Relaxed structures: Na10SrSn12

One point defect at a time was put into Na10SrSn12: Na vacancy (16-fold site); Na-on-Sn antisite; H interstitial. The perfect cell has 46 atoms. Its lattice was held, and the atoms relaxed.

Na10SrSn12 (I-43m), relaxed in r2SCAN:
{"group": "I-43m", "cell": {"a": 11.262}, "sites": [["Na", "8c", 0.194, 0.194, 0.806], ["Na", "12d", 0, 0.25, 0.5], ["Sn", "24g", 0.0916, 0.0916, 0.2797], ["Sr", "2a", 0, 0, 0]]}

Na10SrSn12 (I-43m), relaxed in PBEsol:
{"group": "I-43m", "cell": {"a": 11.186}, "sites": [["Na", "8c", 0.1935, 0.1935, 0.8065], ["Na", "12d", 0, 0.25, 0.5], ["Sn", "24g", 0.0918, 0.0918, 0.2803], ["Sr", "2a", 0, 0, 0]]}

A neutral Na vacancy (16-fold site) in Na10SrSn12 (I-43m), 46-atom cell, relaxed in r2SCAN:
{"group": "R3m", "cell": {"a": 15.927, "c": 19.506}, "sites": [["Na", "3a", 0, 0, 0.6946], ["Na", "9b", 0.2039, 0.4078, 0.1022], ["Na", "9b", 0.2042, 0.4085, 0.6019], ["Na", "18c", 0.0001, 0.247, 0.2491], ["Na", "18c", 0.0825, 0.4155, 0.4171], ["Sn", "9b", 0.0625, 0.1249, 0.3457], ["Sn", "9b", 0.0626, 0.1253, 0.845], ["Sn", "9b", 0.0851, 0.5425, 0.6336], ["Sn", "9b", 0.0865, 0.5432, 0.1355], ["Sn", "18c", 0.1479, 0.4797, 0.2609], ["Sn", "18c", 0.1488, 0.481, 0.7592], ["Sr", "3a", 0, 0, 0.001], ["Sr", "3a", 0, 0, 0.5009]]}

A neutral Na vacancy (16-fold site) in Na10SrSn12 (I-43m), 46-atom cell, relaxed in PBEsol:
{"group": "R3m", "cell": {"a": 15.82, "c": 19.375}, "sites": [["Na", "3a", 0, 0, 0.6941], ["Na", "9b", 0.2042, 0.4084, 0.1023], ["Na", "9b", 0.2045, 0.4091, 0.6022], ["Na", "18c", 0, 0.2511, 0.7505], ["Na", "18c", 0.086, 0.4192, 0.9158], ["Sn", "9b", 0.0626, 0.1251, 0.3451], ["Sn", "9b", 0.0628, 0.1256, 0.8448], ["Sn", "9b", 0.0846, 0.5423, 0.6337], ["Sn", "9b", 0.0861, 0.543, 0.135], ["Sn", "18c", 0.1476, 0.4794, 0.261], ["Sn", "18c", 0.1486, 0.4807, 0.7596], ["Sr", "3a", 0, 0, 0.001], ["Sr", "3a", 0, 0, 0.5007]]}

A neutral Na-on-Sn antisite in Na10SrSn12 (I-43m), 46-atom cell, spin-polarized, relaxed in r2SCAN:
46
Lattice="0 -11.262 0 0 0 11.262 -11.262 0 0" pbc="T T T"
Sr -11.201 -11.251 0.011
Na -8.512 -5.697 0.035
Na -2.733 -5.495 0.111
Sn -3.156 -1.096 0.957
Na -7.751 -10.177 1.084
Sn -10.29 -8.128 1.095
Sn -0.977 -3.102 1.092
Na -2.218 -9.097 2.165
Na -9.137 -2.216 2.177
Sn -4.796 -6.706 2.435
Sn -6.751 -4.549 2.494
Na -0.057 -5.646 2.837
Sn -10.29 -10.167 3.134
Sn -1.109 -0.976 3.183
Na -5.04 -0.369 3.264
Na -3.414 -3.57 3.398
Na -8.066 -7.673 3.589
Sn -2.604 -6.783 4.479
Sn -4.796 -8.827 4.556
Sn -8.847 -4.557 4.645
Sn -6.721 -2.498 4.673
Na -8.512 -11.227 5.565
Na -0.057 -8.425 5.616
Sr -5.683 -5.644 5.618
Na -0.064 -2.797 5.639
Na -2.733 -11.151 5.767
Sn -2.482 -4.718 6.544
Sn -4.509 -2.52 6.608
Sn -6.751 -8.768 6.713
Sn -8.847 -6.617 6.705
Na -3.414 -7.864 7.692
Na -7.743 -3.389 7.873
Sn -10.219 -1.048 8.077
Sn -0.977 -10.17 8.16
Na -5.714 -0.084 8.413
Na -0.064 -5.623 8.465
Sn -4.509 -4.654 8.742
Sn -6.721 -6.589 8.764
Na -9.137 -9.085 9.046
Na -2.133 -2.201 9.061
Sn -3.156 -10.305 10.166
Sn -10.219 -3.185 10.214
Sn -8.157 -1.085 10.177
Sn -1.109 -8.079 10.286
Na -5.04 -7.998 10.893
Na -5.714 -2.849 11.178

A neutral Na-on-Sn antisite in Na10SrSn12 (I-43m), 46-atom cell, spin-polarized, relaxed in PBEsol:
46
Lattice="0 -11.1862 0 0 0 11.1862 -11.1862 0 0" pbc="T T T"
Sr -11.132 -11.175 0.012
Na -8.45 -5.663 0.057
Na -2.729 -5.47 0.141
Sn -3.136 -1.115 0.929
Na -7.662 -10.078 1.108
Sn -10.232 -8.07 1.085
Sn -0.952 -3.094 1.083
Na -2.237 -9.063 2.123
Na -9.063 -2.164 2.174
Sn -4.804 -6.668 2.404
Sn -6.716 -4.492 2.482
Na -0.051 -5.605 2.833
Sn -10.232 -10.101 3.116
Sn -1.109 -0.975 3.165
Na -5.041 -0.374 3.197
Na -3.404 -3.555 3.371
Na -8.014 -7.611 3.575
Sn -2.596 -6.771 4.415
Sn -4.804 -8.782 4.518
Sn -8.8 -4.511 4.627
Sn -6.676 -2.468 4.674
Na -8.45 -11.129 5.523
Na -0.051 -8.353 5.581
Sr -5.646 -5.606 5.58
Na -0.072 -2.761 5.611
Na -2.729 -11.045 5.716
Sn -2.44 -4.718 6.468
Sn -4.436 -2.507 6.553
Sn -6.716 -8.704 6.694
Sn -8.8 -6.56 6.675
Na -3.404 -7.815 7.631
Na -7.675 -3.365 7.822
Sn -10.122 -1.032 8.025
Sn -0.952 -10.103 8.092
Na -5.672 -0.101 8.328
Na -0.072 -5.575 8.425
Sn -6.676 -6.512 8.718
Sn -4.436 -4.633 8.68
Na -9.063 -9.012 9.022
Na -2.092 -2.195 8.992
Sn -3.136 -10.257 10.071
Sn -8.08 -1.055 10.132
Sn -1.109 -8.022 10.211
Sn -10.122 -3.162 10.154
Na -5.041 -7.989 10.812
Na -5.672 -2.858 11.085

A neutral H interstitial in Na10SrSn12 (I-43m), 46-atom cell, relaxed in r2SCAN:
47
Lattice="0 -11.262 0 0 0 11.262 -11.262 0 0" pbc="T T T"
Na -2.838 -5.646 0.014
Na -5.638 -2.846 0.015
Sr -0.043 -0.052 0.012
Sn -8.076 -10.22 1.017
Sn -10.21 -8.086 1.017
Sn -1.073 -3.194 1.085
Sn -3.186 -1.081 1.085
Na -2.254 -9.082 2.179
Na -9.073 -2.262 2.179
Sn -4.604 -6.672 2.5
Sn -6.664 -4.613 2.5
Sn -10.373 -10.383 2.929
Na -0.017 -5.64 2.857
Na -5.631 -0.025 2.858
Sn -1.18 -1.188 3.266
Na -7.787 -7.796 3.426
Na -3.518 -3.526 3.482
H -9.815 -9.824 4.527
Sn -4.608 -8.796 4.615
Sn -2.496 -6.67 4.624
Sn -8.787 -4.617 4.615
Sn -6.662 -2.504 4.625
Na -0.068 -8.418 5.704
Sr -5.653 -5.662 5.66
Na -11.254 -2.892 5.72
Na -8.409 -0.077 5.705
Na -2.884 0 5.722
Sn -6.687 -8.82 6.651
Sn -8.812 -6.696 6.651
Sn -2.5 -4.63 6.701
Sn -4.622 -2.508 6.701
Na -3.471 -7.835 7.84
Na -7.827 -3.48 7.84
Sn -1.02 -10.235 8.141
Sn -10.227 -1.029 8.141
Na -5.629 -11.251 8.493
Na -11.242 -5.637 8.492
Sn -6.707 -6.716 8.784
Sn -4.64 -4.648 8.804
Na -9.092 -9.1 9.084
Na -2.203 -2.212 9.104
Sn -3.132 -10.246 10.286
Sn -1.032 -8.105 10.252
Sn -10.238 -3.141 10.286
Sn -8.097 -1.041 10.251
Na -5.599 -8.433 11.256
Na -8.425 -5.608 11.256
